Relaxed structures: Ba6Re2N6O

Biaxial strain was applied to Ba6Re2N6O in the (0001) plane. Positive strain is tensile. The atoms and the rest of the lattice relaxed, so that the only stress is the imposed one.

Ba6Re2N6O (R-3), spin-polarized, relaxed in PBEsol:
{"group": "R-3", "cell": {"a": 8.05, "c": 17.093}, "sites": [["Ba", "18f", 0.0157, 0.5845, 0.7483], ["N", "18f", 0.0066, 0.7786, 0.2486], ["O", "3a", 0, 0, 0], ["Re", "6c", 0, 0, 0.2505]]}

Ba6Re2N6O (R-3), -1.6% biaxial strain in the (0001) plane, spin-polarized, relaxed in PBEsol:
{"group": "R-3", "cell": {"a": 7.921, "c": 17.319}, "sites": [["Ba", "18f", 0.0138, 0.582, 0.7481], ["N", "18f", 0.0093, 0.7768, 0.2478], ["O", "3a", 0, 0, 0], ["Re", "6c", 0, 0, 0.2499]]}

Ba6Re2N6O (R-3), -0.8% biaxial strain in the (0001) plane, spin-polarized, relaxed in PBEsol:
{"group": "R-3", "cell": {"a": 7.986, "c": 17.205}, "sites": [["Ba", "18f", 0.0146, 0.583, 0.7482], ["N", "18f", 0.0081, 0.7778, 0.2481], ["O", "3a", 0, 0, 0], ["Re", "6c", 0, 0, 0.2502]]}

Ba6Re2N6O (R-3), +0.8% biaxial strain in the (0001) plane, spin-polarized, relaxed in PBEsol:
{"group": "R-3", "cell": {"a": 8.115, "c": 16.982}, "sites": [["Ba", "18f", 0.0169, 0.5863, 0.7485], ["N", "18f", 0.005, 0.7794, 0.249], ["O", "3a", 0, 0, 0], ["Re", "6c", 0, 0, 0.251]]}

Ba6Re2N6O (R-3), +1.6% biaxial strain in the (0001) plane, spin-polarized, relaxed in PBEsol:
{"group": "R-3", "cell": {"a": 8.179, "c": 16.883}, "sites": [["Ba", "18f", 0.0181, 0.5882, 0.7486], ["N", "18f", 0.0033, 0.7801, 0.2493], ["O", "3a", 0, 0, 0], ["Re", "6c", 0, 0, 0.2512]]}

Ba6Re2N6O (R-3), +1.6% biaxial strain in the (0001) plane, other dimensions held, spin-polarized, relaxed in PBEsol:
{"group": "R-3", "cell": {"a": 8.179, "c": 17.093}, "sites": [["Ba", "18f", 0.0183, 0.5882, 0.7485], ["N", "18f", 0.0037, 0.7802, 0.249], ["O", "3a", 0, 0, 0], ["Re", "6c", 0, 0, 0.2507]]}
